Crystal record: Cs2Pt3Te4 (Fmmm)

The starting structure is a calculated one from the Alexandria database (agm002190316).

We optimised the atoms and lattice with plane-wave r2SCAN in our DFT code, keeping the symmetry. We then ran the hybrid HSE06 (VASP) on the result. For comparison we relaxed it with PBEsol (our DFT code) and the machine-learned potential PET-MAD-S 1.6.

Computing times, on virtual CPUs of a shared AMD EPYC server
Method | k-points | One run
r2SCAN (our DFT code) | 6×6×6 | 2.2 min on 1 CPU
r2SCAN (VASP) | 6×6×6 | not given
PBEsol (our DFT code) | 6×6×6 | 79 s on 1 CPU
SCAN (VASP) | 6×6×6 | not given
mTASK (VASP) | 6×6×6 | not given
DD-r2SCANH (VASP) | 3×3×3 | not given
HSE06 (VASP) | 3×3×3 | not given
PET-MAD-S 1.6 | n/a | 1.2 s on 1 CPU
One run is the wall time to compute the 9-atom cell from scratch, at fixed geometry with those k-points, plus any analysis of its bands, orbitals and charges, which differs between methods. One run of DD-r2SCANH (VASP) leaves out the run for its permittivity.

Spin-orbit coupling is left out of the properties listed below, though the crystal holds Pt and Te.

data_Cs2Pt3Te4
_symmetry_space_group_name_H-M 'Fmmm'
_symmetry_Int_Tables_number 69
_cell_length_a 7.035
_cell_length_b 12.192
_cell_length_c 14.574
_cell_angle_alpha 90
_cell_angle_beta 90
_cell_angle_gamma 90
loop_
_atom_site_label
_atom_site_fract_x
_atom_site_fract_y
_atom_site_fract_z
Te1 0 0.1665 0.1153
Cs1 0 0 0.3624
Pt1 0 0 0
Pt2 0.25 0.25 0

Property | r2SCAN | HSE06 | PBEsol | PET-MAD-S 1.6
Band gap (eV) | 1.23 | 1.69 | 0.93 | n/a
Formation energy (eV/atom) | −0.757 | n/a | −0.600 | −0.727
Volume per atom (Å³) | 34.73 | n/a | 32.93 | 34.55
Bulk modulus (GPa) | n/a | n/a | 18 | 18
Harmonic-mean electron mass (m_e) | 0.630 | n/a | 0.606 | n/a
Harmonic-mean hole mass (m_e) | 0.88 | n/a | 0.49 | n/a
Shear modulus (GPa) | n/a | n/a | 7 | 8
Debye temperature from elasticity (K) | n/a | n/a | 100 | 107
Highest TO phonon at Γ (cm⁻¹) | n/a | n/a | 193 | 180

In r2SCAN the gap is indirect; the valence edge is mainly Te p and Pt d; the conduction edge is mainly Te p and Pt d.

At 0 K, PBEsol finds no imaginary vibration at the zone centre.